Crystal record: Na4AlVO6 (F222)

The starting structure is that of Na2PtO3 (Fddd), with Pt replaced by equal parts of Al and V in one ordered arrangement.

PBE: plane-wave DFT (VASP), gave the structure
HSE06: hybrid DFT (VASP), at the PBE geometry
SevenNet-l3i5: machine-learned potential, relaxed for itself

Computing times, on virtual CPUs of a shared server
Method | k-points | One run
PBE (VASP) | 6×6×6 | 2.5 min on 16 CPUs
HSE06 (VASP) | 3×3×3 | 17 min on 16 CPUs
SevenNet-l3i5 | n/a | 2.3 s on 1 CPU
One run is the wall time to compute the 24-atom cell from scratch, at fixed geometry with those k-points, plus any analysis of its bands, orbitals and charges, which differs between methods.

A machine-learned potential finds that this structure, once disturbed, distorts and gains at least 24 meV per atom.

Orthorhombic, F222 (No. 22), with a = 6.383 Å, b = 8.828 Å, c = 18.068 Å
O 8e (0.309, 0, 0), 16k (0.021, 0.219, 0.5946), 16k (0.225, 0.017, 0.6534), 8j (0.055, 1/4, 3/4)
Na 8g (0, 0, 0.2432), 8g (0, 0, 0.0771), 8h (1/4, 1/4, 0.0048), 8h (1/4, 1/4, 0.1740)
Al 8h (1/4, 1/4, 0.6698)
V 8g (0, 0, 0.4112)

Na has 6 O at 2.24 to 2.51 Å; Al has 6 O at 1.91 to 2.08 Å; V has 6 O at 1.86 to 2.02 Å.

At 0 K, SevenNet-l3i5 finds it unstable, with imaginary vibration at the zone centre (down to 112i cm⁻¹).

Property | Method and value
Band gap (eV) | PBE gives 1.59, HSE06 gives 2.92
Formation energy (eV/atom) | PBE gives −2.103
Volume per atom (Å³) | PBE gives 10.61, SevenNet-l3i5 gives 10.68

In PBE the gap is direct; the valence edge is mainly O p; the conduction edge is mainly V d.